Relaxed structures: BaSnGe3O9

Biaxial strain was applied to BaSnGe3O9 in the (10-10) plane. Positive strain is tensile. The atoms and the rest of the lattice relaxed, so that the only stress is the imposed one.

BaSnGe3O9 (P-6c2), +1.2% biaxial strain in the (10-10) plane, relaxed in PBEsol (VASP):
{"group": "Ama2", "cell": {"a": 10.453, "b": 7.008, "c": 11.853}, "sites": [["Ba", "4a", 0, 0, 0.3312], ["Ge", "4b", 0.25, 0.0757, 0.8521], ["Ge", "4b", 0.25, 0.1851, 0.1122], ["Ge", "4b", 0.25, 0.2435, 0.5378], ["O", "4b", 0.25, 0.2398, 0.967], ["O", "4b", 0.25, 0.336, 0.3978], ["O", "4b", 0.25, 0.4328, 0.6373], ["O", "8c", 0.1091, 0.2546, 0.1795], ["O", "8c", 0.1093, 0.1424, 0.7834], ["O", "8c", 0.1098, 0.107, 0.5363], ["Sn", "4a", 0, 0, 0.6663]]}

BaSnGe3O9 (P-6c2), +2.4% biaxial strain in the (10-10) plane, relaxed in PBEsol (VASP):
{"group": "Ama2", "cell": {"a": 10.577, "b": 7.091, "c": 11.717}, "sites": [["Ba", "4a", 0, 0, 0.329], ["Ge", "4b", 0.25, 0.0766, 0.8517], ["Ge", "4b", 0.25, 0.1861, 0.1135], ["Ge", "4b", 0.25, 0.2452, 0.5391], ["O", "4b", 0.25, 0.2407, 0.9667], ["O", "4b", 0.25, 0.34, 0.3984], ["O", "4b", 0.25, 0.4355, 0.639], ["O", "8c", 0.1094, 0.2565, 0.1794], ["O", "8c", 0.1099, 0.1415, 0.7828], ["O", "8c", 0.1109, 0.1093, 0.5361], ["Sn", "4a", 0, 0, 0.6659]]}

BaSnGe3O9 (P-6c2), +3.6% biaxial strain in the (10-10) plane, relaxed in PBEsol (VASP):
{"group": "Ama2", "cell": {"a": 10.701, "b": 7.174, "c": 11.588}, "sites": [["Ba", "4a", 0, 0, 0.6731], ["Ge", "4b", 0.25, 0.2534, 0.9598], ["Ge", "4b", 0.25, 0.3131, 0.3851], ["Ge", "4b", 0.25, 0.4228, 0.6486], ["O", "4b", 0.25, 0.0623, 0.8594], ["O", "4b", 0.25, 0.1566, 0.1012], ["O", "4b", 0.25, 0.2591, 0.5334], ["O", "8c", 0.1097, 0.242, 0.3206], ["O", "8c", 0.1105, 0.3597, 0.7177], ["O", "8c", 0.112, 0.3887, 0.9641], ["Sn", "4a", 0, 0, 0.3344]]}

BaSnGe3O9 (P-6c2), +3.6% biaxial strain in the (10-10) plane, other dimensions held, relaxed in PBEsol (VASP):
{"group": "Ama2", "cell": {"a": 10.701, "b": 7.174, "c": 11.994}, "sites": [["Ba", "4a", 0, 0, 0.6702], ["Ge", "4b", 0.25, 0.2545, 0.9604], ["Ge", "4b", 0.25, 0.3144, 0.3886], ["Ge", "4b", 0.25, 0.4279, 0.6478], ["O", "4b", 0.25, 0.0633, 0.864], ["O", "4b", 0.25, 0.1618, 0.0991], ["O", "4b", 0.25, 0.2668, 0.5337], ["O", "8c", 0.1105, 0.2429, 0.323], ["O", "8c", 0.111, 0.364, 0.7169], ["O", "8c", 0.1116, 0.3898, 0.9612], ["Sn", "4a", 0, 0, 0.3338]]}
